Computed properties of MgTlInZnF6 (F-43m)

This crystal was derived from MgTl2ZnF6 (Fm-3m) by replacing 50% of the Tl by In in an ordered pattern.

Method
Our DFT code relaxed the cell in HSE06, with our DFT code's soft PAW datasets, plane waves to 420 eV, Gaussian smearing of 0.02 eV. A copy was also relaxed with r2SCAN (our DFT code), the hybrid HISS+SOC (our DFT code) and AM05+U (VASP; U = 7.5 eV on Zn d).

Computing times, on virtual CPUs of a shared Intel Xeon server
Method | k-points | One run
HSE06 (our DFT code) | 5×5×5 | 3.2 min on 2 CPUs
HSE06 (VASP) | 3×3×3 | not given
r2SCAN (our DFT code) | 5×5×5 | 72 s on 1 CPU
AM05+U (VASP) | 5×5×5 | not given
MS2 (GPAW) | 5×5×5 | not given
HISS+SOC (our DFT code) | 3×3×3 | 3.1 min on 4 CPUs
One run is the wall time to compute the 10-atom cell from scratch, at fixed geometry with those k-points, plus any analysis of its bands, orbitals and charges, which differs between methods. Semilocal runs correct the energies, forces and stresses of HSE06 (VASP) and HISS+SOC (our DFT code) for a coarse k-mesh, and a single run's time leaves them out.

HISS is a doubly range-separated hybrid on PBE, with exact exchange only at middle range.

Structure
The crystal is cubic, F-43m (No. 216), with a = 8.261 Å. Its sites are F 24f (0, 0, 0.247); Mg 4a (0, 0, 0); Zn 4b (0, 0, 1/2); In 4d (1/4, 1/4, 3/4); Tl 4c (1/4, 1/4, 1/4). Mg has 6 F at 2.04 Å; Zn has 6 F at 2.09 Å.

Properties
Band gap (eV): HSE06 gives 3.91, r2SCAN gives 3.25, HISS+SOC gives 4.11, AM05+U gives 2.94
Formation energy (eV/atom): HSE06 gives −2.510, r2SCAN gives −2.650
Volume per atom (Å³): HSE06 gives 14.09, r2SCAN gives 13.75, HISS+SOC gives 13.87, AM05+U gives 13.48
Bulk modulus (GPa): HISS+SOC gives 80
Harmonic-mean electron mass (m_e): r2SCAN gives 0.449, HISS+SOC gives 0.449, AM05+U gives 0.425
Shear modulus (GPa): HISS+SOC gives 35
Debye temperature from elasticity (K): HISS+SOC gives 327

In HSE06 the gap is direct.

Stability
At 0 K, vdW-DF2 in the program VASP finds no imaginary vibration at the zone centre.